Relaxed structures: TaNbS4

In TaNbS4, every S atom was replaced by O, Se or Te. Each began in the structure of TaNbS4, and the atoms and the lattice relaxed within its symmetry.

TaNbS4 (R3m), relaxed in r2SCAN+D3(BJ) (our DFT code):
{"group": "R3m", "cell": {"a": 3.342, "c": 35.776}, "sites": [["Nb", "3a", 0, 0, 0], ["S", "3a", 0, 0, 0.2904], ["S", "3a", 0, 0, 0.4563], ["S", "3a", 0, 0, 0.5425], ["S", "3a", 0, 0, 0.7096], ["Ta", "3a", 0, 0, 0.166]]}

TaNbS4 (R3m), relaxed in rVV10 (our DFT code):
{"group": "R3m", "cell": {"a": 3.384, "c": 35.987}, "sites": [["Nb", "3a", 0, 0, 0], ["S", "3a", 0, 0, 0.29], ["S", "3a", 0, 0, 0.4571], ["S", "3a", 0, 0, 0.5441], ["S", "3a", 0, 0, 0.71], ["Ta", "3a", 0, 0, 0.8341]]}

TaNbS4 (R3m), relaxed in optB86b-vdW (VASP):
{"group": "R3m", "cell": {"a": 3.333, "c": 35.656}, "sites": [["Nb", "3a", 0, 0, 0.9999], ["S", "3a", 0, 0, 0.2897], ["S", "3a", 0, 0, 0.4569], ["S", "3a", 0, 0, 0.5445], ["S", "3a", 0, 0, 0.7102], ["Ta", "3a", 0, 0, 0.8341]]}

TaNbS4 (R3m), relaxed in SCAN+rVV10 (VASP):
{"group": "R3m", "cell": {"a": 3.338, "c": 35.886}, "sites": [["Nb", "3a", 0, 0, 0], ["S", "3a", 0, 0, 0.2905], ["S", "3a", 0, 0, 0.4578], ["S", "3a", 0, 0, 0.5435], ["S", "3a", 0, 0, 0.7096], ["Ta", "3a", 0, 0, 0.834]]}

TaNbS4 (R3m), relaxed in HSE06+D3(BJ) (our DFT code):
{"group": "R3m", "cell": {"a": 3.289, "c": 34.255}, "sites": [["Nb", "3a", 0, 0, 0.9998], ["S", "3a", 0, 0, 0.2882], ["S", "3a", 0, 0, 0.4557], ["S", "3a", 0, 0, 0.5458], ["S", "3a", 0, 0, 0.7115], ["Ta", "3a", 0, 0, 0.8343]]}

TaNbS4 (R3m), relaxed in LDA (SIESTA):
{"group": "R3m", "cell": {"a": 3.28, "c": 34.03}, "sites": [["Nb", "3a", 0, 0, 0.9997], ["S", "3a", 0, 0, 0.2874], ["S", "3a", 0, 0, 0.4554], ["S", "3a", 0, 0, 0.5463], ["S", "3a", 0, 0, 0.7121], ["Ta", "3a", 0, 0, 0.8344]]}

TaNbO4 (R3m), unstable to distortion according to a learned potential, relaxed in rVV10 (our DFT code):
{"group": "R3m", "cell": {"a": 3.041, "c": 28.379}, "sites": [["Nb", "3a", 0, 0, 0.9995], ["O", "3a", 0, 0, 0.2939], ["O", "3a", 0, 0, 0.4581], ["O", "3a", 0, 0, 0.5416], ["O", "3a", 0, 0, 0.7051], ["Ta", "3a", 0, 0, 0.1665]]}

TaNbO4 (R3m), unstable to distortion according to a learned potential, relaxed in HSE06+D3(BJ) (our DFT code):
{"group": "R3m", "cell": {"a": 2.974, "c": 27.861}, "sites": [["Nb", "3a", 0, 0, 0.9996], ["O", "3a", 0, 0, 0.2937], ["O", "3a", 0, 0, 0.4581], ["O", "3a", 0, 0, 0.5415], ["O", "3a", 0, 0, 0.7054], ["Ta", "3a", 0, 0, 0.1665]]}

TaNbTe4 (R3m), relaxed in r2SCAN+D3(BJ) (our DFT code):
{"group": "R3m", "cell": {"a": 3.685, "c": 40.976}, "sites": [["Nb", "3a", 0, 0, 0.0001], ["Ta", "3a", 0, 0, 0.1658], ["Te", "3a", 0, 0, 0.289], ["Te", "3a", 0, 0, 0.4554], ["Te", "3a", 0, 0, 0.5433], ["Te", "3a", 0, 0, 0.711]]}

TaNbTe4 (R3m), relaxed in rVV10 (our DFT code):
{"group": "R3m", "cell": {"a": 3.741, "c": 41.389}, "sites": [["Nb", "3a", 0, 0, 0.0001], ["Ta", "3a", 0, 0, 0.1658], ["Te", "3a", 0, 0, 0.2887], ["Te", "3a", 0, 0, 0.4551], ["Te", "3a", 0, 0, 0.5436], ["Te", "3a", 0, 0, 0.7113]]}

TaNbTe4 (R3m), relaxed in optB86b-vdW (VASP):
{"group": "R3m", "cell": {"a": 3.674, "c": 40.549}, "sites": [["Nb", "3a", 0, 0, 0.9997], ["Ta", "3a", 0, 0, 0.8344], ["Te", "3a", 0, 0, 0.2879], ["Te", "3a", 0, 0, 0.4558], ["Te", "3a", 0, 0, 0.5457], ["Te", "3a", 0, 0, 0.7119]]}

TaNbTe4 (R3m), relaxed in SCAN+rVV10 (VASP):
{"group": "R3m", "cell": {"a": 3.654, "c": 41.129}, "sites": [["Nb", "3a", 0, 0, 0.9997], ["Ta", "3a", 0, 0, 0.8343], ["Te", "3a", 0, 0, 0.2888], ["Te", "3a", 0, 0, 0.4569], ["Te", "3a", 0, 0, 0.5445], ["Te", "3a", 0, 0, 0.711]]}

TaNbTe4 (R3m), relaxed in HSE06+D3(BJ) (our DFT code):
{"group": "R3m", "cell": {"a": 3.587, "c": 38.667}, "sites": [["Nb", "3a", 0, 0, 0.9996], ["Ta", "3a", 0, 0, 0.8345], ["Te", "3a", 0, 0, 0.286], ["Te", "3a", 0, 0, 0.4542], ["Te", "3a", 0, 0, 0.5476], ["Te", "3a", 0, 0, 0.7135]]}

TaNbTe4 (R3m), relaxed in LDA (SIESTA):
{"group": "R3m", "cell": {"a": 3.627, "c": 39.397}, "sites": [["Nb", "3a", 0, 0, 0.0002], ["Ta", "3a", 0, 0, 0.1657], ["Te", "3a", 0, 0, 0.287], ["Te", "3a", 0, 0, 0.4535], ["Te", "3a", 0, 0, 0.5453], ["Te", "3a", 0, 0, 0.7131]]}
